Relaxed structures: CoPt

Hydrostatic pressure was applied to CoPt. The atoms and the lattice relaxed at each pressure.

CoPt (P-6m2), at 2 GPa, spin-polarized, relaxed in PBEsol (VASP):
{"group": "P-6m2", "cell": {"a": 2.673, "c": 4.191}, "sites": [["Co", "1b", 0, 0, 0.5], ["Pt", "1c", "1/3", "2/3", 0]]}

CoPt (P-6m2), at 4 GPa, spin-polarized, relaxed in PBEsol (VASP):
{"group": "P-6m2", "cell": {"a": 2.667, "c": 4.18}, "sites": [["Co", "1b", 0, 0, 0.5], ["Pt", "1c", "1/3", "2/3", 0]]}

CoPt (P-6m2), at 6 GPa, spin-polarized, relaxed in PBEsol (VASP):
{"group": "P-6m2", "cell": {"a": 2.661, "c": 4.17}, "sites": [["Co", "1b", 0, 0, 0.5], ["Pt", "1c", "1/3", "2/3", 0]]}

CoPt (P-6m2), at 8 GPa, spin-polarized, relaxed in PBEsol (VASP):
{"group": "P-6m2", "cell": {"a": 2.655, "c": 4.16}, "sites": [["Co", "1b", 0, 0, 0.5], ["Pt", "1c", "1/3", "2/3", 0]]}
